Relaxed structures: MnPd9Au2

In MnPd9Au2, one Au atom in 8 was replaced by Ni, Cd or Pt. All runs used one cell of 48 atoms, in which the atoms and the lattice relaxed.

MnPd9Au2 (P4/mmm), spin-polarized, relaxed in r2SCAN:
{"group": "P4/mmm", "cell": {"a": 3.938, "c": 11.851}, "sites": [["Au", "2g", 0, 0, 0.3316], ["Mn", "1a", 0, 0, 0], ["Pd", "1c", 0.5, 0.5, 0], ["Pd", "2e", 0, 0.5, 0.5], ["Pd", "2h", 0.5, 0.5, 0.3296], ["Pd", "4i", 0, 0.5, 0.1609]]}

Ni substituting for Au in MnPd9Au2 (P4/mmm), 1 in 8, spin-polarized, relaxed in r2SCAN:
{"group": "I4mm", "cell": {"a": 7.85, "c": 23.694}, "sites": [["Au", "2a", 0, 0, 0.3343], ["Au", "2a", 0, 0, 0.666], ["Au", "2a", 0, 0, 0.8337], ["Au", "4b", 0, 0.5, 0.1658], ["Au", "4b", 0, 0.5, 0.3336], ["Mn", "2a", 0, 0, 0.5006], ["Mn", "2a", 0, 0, 0.9998], ["Mn", "4b", 0, 0.5, 0.0005], ["Ni", "2a", 0, 0, 0.1654], ["Pd", "8c", 0.2424, 0.2424, 0.165], ["Pd", "8c", 0.2498, 0.2498, 0.3346], ["Pd", "8c", 0.2498, 0.2498, 0.0005], ["Pd", "8d", 0, 0.2461, 0.2489], ["Pd", "8d", 0, 0.2465, 0.0814], ["Pd", "8d", 0, 0.2501, 0.4196], ["Pd", "8d", 0, 0.2502, 0.9194], ["Pd", "8d", 0, 0.2507, 0.5814], ["Pd", "8d", 0, 0.2508, 0.7493]]}

Ni substituting for Au in MnPd9Au2 (P4/mmm), 1 in 8, spin-polarized, relaxed in PBEsol:
{"group": "I4mm", "cell": {"a": 7.781, "c": 23.381}, "sites": [["Au", "2a", 0, 0, 0.3346], ["Au", "2a", 0, 0, 0.6655], ["Au", "2a", 0, 0, 0.834], ["Au", "4b", 0, 0.5, 0.1656], ["Au", "4b", 0, 0.5, 0.3336], ["Mn", "2a", 0, 0, 0.5005], ["Mn", "2a", 0, 0, 0.9999], ["Mn", "4b", 0, 0.5, 0.0006], ["Ni", "2a", 0, 0, 0.1658], ["Pd", "8c", 0.2443, 0.2443, 0.1647], ["Pd", "8c", 0.2493, 0.2493, 0.0006], ["Pd", "8c", 0.2496, 0.2496, 0.3347], ["Pd", "8d", 0, 0.2456, 0.2485], ["Pd", "8d", 0, 0.2456, 0.0815], ["Pd", "8d", 0, 0.2503, 0.9198], ["Pd", "8d", 0, 0.2503, 0.4201], ["Pd", "8d", 0, 0.2506, 0.7493], ["Pd", "8d", 0, 0.2509, 0.5808]]}

Cd substituting for Au in MnPd9Au2 (P4/mmm), 1 in 8, spin-polarized, relaxed in r2SCAN:
{"group": "I4mm", "cell": {"a": 7.881, "c": 23.704}, "sites": [["Au", "2a", 0, 0, 0.3337], ["Au", "2a", 0, 0, 0.666], ["Au", "2a", 0, 0, 0.8342], ["Au", "4b", 0, 0.5, 0.1658], ["Au", "4b", 0, 0.5, 0.3345], ["Cd", "2a", 0, 0, 0.1659], ["Mn", "2a", 0, 0, 0.0003], ["Mn", "2a", 0, 0, 0.5], ["Mn", "4b", 0, 0.5, 0.4996], ["Pd", "8c", 0.2498, 0.2498, 0.4999], ["Pd", "8c", 0.2499, 0.2499, 0.6648], ["Pd", "8c", 0.2499, 0.2499, 0.8353], ["Pd", "8d", 0, 0.2496, 0.4194], ["Pd", "8d", 0, 0.2497, 0.9196], ["Pd", "8d", 0, 0.2498, 0.5805], ["Pd", "8d", 0, 0.2502, 0.7501], ["Pd", "8d", 0, 0.2505, 0.25], ["Pd", "8d", 0, 0.2508, 0.0803]]}

Cd substituting for Au in MnPd9Au2 (P4/mmm), 1 in 8, spin-polarized, relaxed in PBEsol:
{"group": "I4mm", "cell": {"a": 7.815, "c": 23.395}, "sites": [["Au", "2a", 0, 0, 0.334], ["Au", "2a", 0, 0, 0.6658], ["Au", "2a", 0, 0, 0.8344], ["Au", "4b", 0, 0.5, 0.1656], ["Au", "4b", 0, 0.5, 0.3348], ["Cd", "2a", 0, 0, 0.1656], ["Mn", "2a", 0, 0, 0.0003], ["Mn", "2a", 0, 0, 0.5], ["Mn", "4b", 0, 0.5, 0.4996], ["Pd", "8c", 0.2497, 0.2497, 0.6648], ["Pd", "8c", 0.2498, 0.2498, 0.4999], ["Pd", "8c", 0.2499, 0.2499, 0.8354], ["Pd", "8d", 0, 0.2497, 0.4198], ["Pd", "8d", 0, 0.2497, 0.5801], ["Pd", "8d", 0, 0.2497, 0.92], ["Pd", "8d", 0, 0.2501, 0.7501], ["Pd", "8d", 0, 0.2506, 0.2501], ["Pd", "8d", 0, 0.2509, 0.0799]]}

Pt substituting for Au in MnPd9Au2 (P4/mmm), 1 in 8, spin-polarized, relaxed in r2SCAN:
{"group": "I4mm", "cell": {"a": 7.861, "c": 23.729}, "sites": [["Au", "2a", 0, 0, 0.3346], ["Au", "2a", 0, 0, 0.6657], ["Au", "2a", 0, 0, 0.8342], ["Au", "4b", 0, 0.5, 0.1658], ["Au", "4b", 0, 0.5, 0.3338], ["Mn", "2a", 0, 0, 0.5002], ["Mn", "2a", 0, 0, 0.9997], ["Mn", "4b", 0, 0.5, 0.0002], ["Pd", "8c", 0.2473, 0.2473, 0.1648], ["Pd", "8c", 0.2498, 0.2498, 0.0002], ["Pd", "8c", 0.2499, 0.2499, 0.335], ["Pd", "8d", 0, 0.2479, 0.0809], ["Pd", "8d", 0, 0.2483, 0.2495], ["Pd", "8d", 0, 0.2498, 0.7497], ["Pd", "8d", 0, 0.2503, 0.4197], ["Pd", "8d", 0, 0.2503, 0.9195], ["Pd", "8d", 0, 0.2504, 0.5807], ["Pt", "2a", 0, 0, 0.1659]]}

Pt substituting for Au in MnPd9Au2 (P4/mmm), 1 in 8, spin-polarized, relaxed in PBEsol:
{"group": "I4mm", "cell": {"a": 7.793, "c": 23.432}, "sites": [["Au", "2a", 0, 0, 0.3348], ["Au", "2a", 0, 0, 0.6654], ["Au", "2a", 0, 0, 0.8345], ["Au", "4b", 0, 0.5, 0.1656], ["Au", "4b", 0, 0.5, 0.334], ["Mn", "2a", 0, 0, 0.5001], ["Mn", "2a", 0, 0, 0.9997], ["Mn", "4b", 0, 0.5, 0.0002], ["Pd", "8c", 0.2474, 0.2474, 0.1647], ["Pd", "8c", 0.2498, 0.2498, 0.0002], ["Pd", "8c", 0.2499, 0.2499, 0.3352], ["Pd", "8d", 0, 0.2481, 0.0805], ["Pd", "8d", 0, 0.2485, 0.2495], ["Pd", "8d", 0, 0.2497, 0.7498], ["Pd", "8d", 0, 0.2502, 0.9198], ["Pd", "8d", 0, 0.2503, 0.4201], ["Pd", "8d", 0, 0.2504, 0.5802], ["Pt", "2a", 0, 0, 0.1658]]}
